Relaxed structures: Ti2CuAl

The amount of Zr in Ti2CuAl was varied, by putting it in place of one Ti atom in cells of 32, 16 and 8 atoms. In each cell the atoms and the lattice relaxed.

Ti2CuAl (Cmmm), relaxed in optB88-vdW (VASP):
{"group": "Cmmm", "cell": {"a": 5.302, "b": 7.848, "c": 2.915}, "sites": [["Al", "2a", 0, 0, 0], ["Cu", "2b", 0, 0.5, 0], ["Ti", "4f", 0.25, 0.25, 0.5]]}

Ti2CuAl (Cmmm), relaxed in rSCAN (VASP):
{"group": "Cmmm", "cell": {"a": 5.373, "b": 7.724, "c": 2.901}, "sites": [["Al", "2a", 0, 0, 0], ["Cu", "2b", 0, 0.5, 0], ["Ti", "4f", 0.25, 0.25, 0.5]]}

Zr substituting for Ti in Ti2CuAl (Cmmm), 6.25% Zr, relaxed in PBEsol (Quantum ESPRESSO):
{"group": "C2/m", "cell": {"a": 10.71, "b": 11.563, "c": 9.366, "beta": 124.64}, "sites": [["Al", "8j", 0.2458, 0.1281, 0.2474], ["Al", "8j", 0.2492, 0.3754, 0.2488], ["Cu", "8j", 0.0002, 0.3711, 0.2471], ["Cu", "8j", 0.0023, 0.1262, 0.7524], ["Ti", "2a", 0, 0, 0], ["Ti", "2b", 0, 0.5, 0], ["Ti", "2c", 0, 0, 0.5], ["Ti", "4e", 0.25, 0.25, 0], ["Ti", "4f", 0.25, 0.25, 0.5], ["Ti", "4g", 0, 0.2504, 0], ["Ti", "4h", 0, 0.2462, 0.5], ["Ti", "4i", 0.2414, 0, 0.4953], ["Ti", "4i", 0.2495, 0.5, 0.9979], ["Zr", "2d", 0, 0.5, 0.5]]}

Zr substituting for Ti in Ti2CuAl (Cmmm), 12.5% Zr, relaxed in PBEsol (Quantum ESPRESSO):
{"group": "C2/m", "cell": {"a": 10.71, "b": 5.791, "c": 9.417, "beta": 124.16}, "sites": [["Al", "8j", 0.245, 0.2457, 0.7464], ["Cu", "8j", 0.0027, 0.2492, 0.2558], ["Ti", "2b", 0, 0.5, 0], ["Ti", "2c", 0, 0, 0.5], ["Ti", "2d", 0, 0.5, 0.5], ["Ti", "4i", 0.2345, 0.5, 0.9901], ["Ti", "4i", 0.2436, 0.5, 0.4963], ["Zr", "2a", 0, 0, 0]]}

Zr substituting for Ti in Ti2CuAl (Cmmm), 25% Zr, relaxed in PBEsol (Quantum ESPRESSO):
8
Lattice="5.3981 0.044 0 -2.7307 -3.9273 -2.9364 2.7307 3.9273 -2.9364" pbc="T T T"
Al 0 0 -2.936
Cu 2.699 0.022 -2.936
Zr -1.365 -1.964 -1.468
Ti 1.334 -1.942 -1.468
Ti 1.365 1.964 -1.468
Ti 4.064 1.986 -1.468
Al 0 0 0
Cu 2.699 0.022 0

Zr substituting for Ti in Ti2CuAl (Cmmm), 25% Zr, relaxed in optB88-vdW (VASP):
8
Lattice="5.4224 0.0474 0 -2.745 -3.9803 -2.984 2.745 3.9803 -2.984" pbc="T T T"
Al 0 0 -2.984
Cu 2.711 0.024 -2.984
Zr -1.372 -1.99 -1.492
Ti 1.339 -1.966 -1.492
Ti 1.372 1.99 -1.492
Ti 4.084 2.014 -1.492
Al 0 0 0
Cu 2.711 0.024 0

Zr substituting for Ti in Ti2CuAl (Cmmm), 25% Zr, relaxed in rSCAN (VASP):
8
Lattice="5.4577 0.0445 0 -2.7611 -3.93 -2.9764 2.7611 3.93 -2.9764" pbc="T T T"
Al 0 0 -2.976
Cu 2.729 0.022 -2.976
Zr -1.381 -1.965 -1.488
Ti 1.348 -1.943 -1.488
Ti 1.381 1.965 -1.488
Ti 4.109 1.987 -1.488
Al 0 0 0
Cu 2.729 0.022 0
